Computed properties of Ta6WC7 (C2/m)

The starting structure is that of TaC (Fm-3m), with 1/7 of the Ta replaced by W in one ordered arrangement.

We optimised the atoms and lattice with plane-wave r2SCAN in VASP, keeping the symmetry. For comparison we relaxed it with the machine-learned potential MACE-MPA-0.

Computing times, on virtual CPUs of a shared Intel Xeon server
Method | k-points | One run
r2SCAN (VASP) | 8×8×4 | not given
r2SCAN (GPAW) | 8×8×4 | 6.8 min on 8 CPUs
SCAN (GPAW) | 8×8×4 | 7.3 min on 8 CPUs
MACE-MPA-0 | n/a | under 1 s on 1 CPU
One run is the wall time to compute the 14-atom cell from scratch, at fixed geometry with those k-points, plus any analysis of its bands, orbitals and charges, which differs between methods.

The formation energy's elemental references include diamond-cubic C. The density of states is a broadened average over interpolated bands, and can be 20% or more from the value at the Fermi level itself.

Property | Method and value
Formation energy (eV/atom) | r2SCAN gives −0.579, MACE-MPA-0 gives −0.532
Volume per atom (Å³) | r2SCAN gives 11.04, MACE-MPA-0 gives 11.08
Bulk modulus (GPa) | MACE-MPA-0 gives 387
Density of states within 0.4 eV of E_F (states/eV per atom) | r2SCAN gives 0.33

It has no band gap in r2SCAN, and the states at the Fermi level are mainly Ta d and W d.

At 0 K, MACE-MPA-0 finds it unstable, with imaginary vibration in a supercell of 56 atoms (down to 41i cm⁻¹).

data_Ta6WC7
_symmetry_space_group_name_H-M 'C2/m'
_symmetry_Int_Tables_number 12
_cell_length_a 9.966
_cell_length_b 4.445
_cell_length_c 7.05
_cell_angle_alpha 90
_cell_angle_beta 98.14
_cell_angle_gamma 90
loop_
_atom_site_label
_atom_site_fract_x
_atom_site_fract_y
_atom_site_fract_z
C1 0.0718 0 0.7146
C2 0.3576 0 0.5728
C3 0.2144 0 0.1426
C4 0 0.5 0
Ta1 0.1436 0 0.4261
Ta2 0.4299 0 0.2852
Ta3 0.7145 0 0.1403
W1 0 0 0